Relaxed structures: Zr3Ta4C7

Biaxial strain was applied to Zr3Ta4C7 in the (0001) plane. Positive strain is tensile. Indices refer to the conventional cell of the ordered crystal (R3m). On the cubic axes of the simpler crystal in which Zr and Ta aren't told apart, (0001) is of the type {111}. The atoms and the rest of the lattice relaxed, so that the only stress is the imposed one.

Zr3Ta4C7 (R3m), relaxed in PBEsol (VASP):
{"group": "R3m", "cell": {"a": 3.203, "c": 55.11}, "sites": [["C", "3a", 0, 0, 0.0708], ["C", "3a", 0, 0, 0.2169], ["C", "3a", 0, 0, 0.3539], ["C", "3a", 0, 0, 0.4997], ["C", "3a", 0, 0, 0.6417], ["C", "3a", 0, 0, 0.7877], ["C", "3a", 0, 0, 0.9292], ["Ta", "3a", 0, 0, 0.1437], ["Ta", "3a", 0, 0, 0.2854], ["Ta", "3a", 0, 0, 0.5728], ["Ta", "3a", 0, 0, 0.9981], ["Zr", "3a", 0, 0, 0.4289], ["Zr", "3a", 0, 0, 0.7128], ["Zr", "3a", 0, 0, 0.8583]]}

Zr3Ta4C7 (R3m), -1.5% biaxial strain in the (0001) plane, relaxed in r2SCAN (VASP):
{"group": "R3m", "cell": {"a": 3.176, "c": 55.985}, "sites": [["C", "3a", 0, 0, 0.0708], ["C", "3a", 0, 0, 0.217], ["C", "3a", 0, 0, 0.3538], ["C", "3a", 0, 0, 0.4997], ["C", "3a", 0, 0, 0.6417], ["C", "3a", 0, 0, 0.7878], ["C", "3a", 0, 0, 0.9292], ["Ta", "3a", 0, 0, 0.1437], ["Ta", "3a", 0, 0, 0.2854], ["Ta", "3a", 0, 0, 0.5728], ["Ta", "3a", 0, 0, 0.9981], ["Zr", "3a", 0, 0, 0.4289], ["Zr", "3a", 0, 0, 0.7129], ["Zr", "3a", 0, 0, 0.8583]]}

Zr3Ta4C7 (R3m), -1.5% biaxial strain in the (0001) plane, relaxed in PBEsol (VASP):
{"group": "R3m", "cell": {"a": 3.155, "c": 55.659}, "sites": [["C", "3a", 0, 0, 0.0709], ["C", "3a", 0, 0, 0.2123], ["C", "3a", 0, 0, 0.3583], ["C", "3a", 0, 0, 0.5003], ["C", "3a", 0, 0, 0.646], ["C", "3a", 0, 0, 0.7831], ["C", "3a", 0, 0, 0.9291], ["Ta", "3a", 0, 0, 0.0019], ["Ta", "3a", 0, 0, 0.4273], ["Ta", "3a", 0, 0, 0.7146], ["Ta", "3a", 0, 0, 0.8563], ["Zr", "3a", 0, 0, 0.1418], ["Zr", "3a", 0, 0, 0.2871], ["Zr", "3a", 0, 0, 0.5711]]}

Zr3Ta4C7 (R3m), -3% biaxial strain in the (0001) plane, relaxed in r2SCAN (VASP):
{"group": "R3m", "cell": {"a": 3.128, "c": 56.513}, "sites": [["C", "3a", 0, 0, 0.0709], ["C", "3a", 0, 0, 0.2169], ["C", "3a", 0, 0, 0.3539], ["C", "3a", 0, 0, 0.4996], ["C", "3a", 0, 0, 0.6417], ["C", "3a", 0, 0, 0.7878], ["C", "3a", 0, 0, 0.9292], ["Ta", "3a", 0, 0, 0.1437], ["Ta", "3a", 0, 0, 0.2854], ["Ta", "3a", 0, 0, 0.5727], ["Ta", "3a", 0, 0, 0.9982], ["Zr", "3a", 0, 0, 0.4288], ["Zr", "3a", 0, 0, 0.7129], ["Zr", "3a", 0, 0, 0.8582]]}

Zr3Ta4C7 (R3m), -3% biaxial strain in the (0001) plane, relaxed in PBEsol (VASP):
{"group": "R3m", "cell": {"a": 3.107, "c": 56.223}, "sites": [["C", "3a", 0, 0, 0.0709], ["C", "3a", 0, 0, 0.2168], ["C", "3a", 0, 0, 0.354], ["C", "3a", 0, 0, 0.4996], ["C", "3a", 0, 0, 0.6418], ["C", "3a", 0, 0, 0.7877], ["C", "3a", 0, 0, 0.9291], ["Ta", "3a", 0, 0, 0.1437], ["Ta", "3a", 0, 0, 0.2855], ["Ta", "3a", 0, 0, 0.5727], ["Ta", "3a", 0, 0, 0.9982], ["Zr", "3a", 0, 0, 0.4289], ["Zr", "3a", 0, 0, 0.7129], ["Zr", "3a", 0, 0, 0.8582]]}

Zr3Ta4C7 (R3m), -4.5% biaxial strain in the (0001) plane, relaxed in r2SCAN (VASP):
{"group": "R3m", "cell": {"a": 3.08, "c": 57.074}, "sites": [["C", "3a", 0, 0, 0.0708], ["C", "3a", 0, 0, 0.2122], ["C", "3a", 0, 0, 0.3582], ["C", "3a", 0, 0, 0.5004], ["C", "3a", 0, 0, 0.6461], ["C", "3a", 0, 0, 0.7831], ["C", "3a", 0, 0, 0.9291], ["Ta", "3a", 0, 0, 0.0017], ["Ta", "3a", 0, 0, 0.4274], ["Ta", "3a", 0, 0, 0.7146], ["Ta", "3a", 0, 0, 0.8564], ["Zr", "3a", 0, 0, 0.1418], ["Zr", "3a", 0, 0, 0.287], ["Zr", "3a", 0, 0, 0.5712]]}

Zr3Ta4C7 (R3m), -4.5% biaxial strain in the (0001) plane, relaxed in PBEsol (VASP):
{"group": "R3m", "cell": {"a": 3.059, "c": 56.822}, "sites": [["C", "3a", 0, 0, 0.0709], ["C", "3a", 0, 0, 0.2168], ["C", "3a", 0, 0, 0.3541], ["C", "3a", 0, 0, 0.4996], ["C", "3a", 0, 0, 0.6418], ["C", "3a", 0, 0, 0.7877], ["C", "3a", 0, 0, 0.9291], ["Ta", "3a", 0, 0, 0.1436], ["Ta", "3a", 0, 0, 0.2855], ["Ta", "3a", 0, 0, 0.5726], ["Ta", "3a", 0, 0, 0.9983], ["Zr", "3a", 0, 0, 0.4289], ["Zr", "3a", 0, 0, 0.713], ["Zr", "3a", 0, 0, 0.8582]]}

Zr3Ta4C7 (R3m), -4.5% biaxial strain in the (0001) plane, other dimensions held, relaxed in r2SCAN (VASP):
{"group": "R3m", "cell": {"a": 3.08, "c": 55.479}, "sites": [["C", "3a", 0, 0, 0.0709], ["C", "3a", 0, 0, 0.2123], ["C", "3a", 0, 0, 0.3582], ["C", "3a", 0, 0, 0.5003], ["C", "3a", 0, 0, 0.6459], ["C", "3a", 0, 0, 0.7832], ["C", "3a", 0, 0, 0.9291], ["Ta", "3a", 0, 0, 0.0018], ["Ta", "3a", 0, 0, 0.4273], ["Ta", "3a", 0, 0, 0.7146], ["Ta", "3a", 0, 0, 0.8564], ["Zr", "3a", 0, 0, 0.1418], ["Zr", "3a", 0, 0, 0.287], ["Zr", "3a", 0, 0, 0.5711]]}

Zr3Ta4C7 (R3m), -4.5% biaxial strain in the (0001) plane, other dimensions held, relaxed in PBEsol (VASP):
{"group": "R3m", "cell": {"a": 3.059, "c": 55.11}, "sites": [["C", "3a", 0, 0, 0.0709], ["C", "3a", 0, 0, 0.2167], ["C", "3a", 0, 0, 0.3542], ["C", "3a", 0, 0, 0.4997], ["C", "3a", 0, 0, 0.6418], ["C", "3a", 0, 0, 0.7875], ["C", "3a", 0, 0, 0.9291], ["Ta", "3a", 0, 0, 0.1436], ["Ta", "3a", 0, 0, 0.2855], ["Ta", "3a", 0, 0, 0.5726], ["Ta", "3a", 0, 0, 0.9983], ["Zr", "3a", 0, 0, 0.4289], ["Zr", "3a", 0, 0, 0.713], ["Zr", "3a", 0, 0, 0.8582]]}
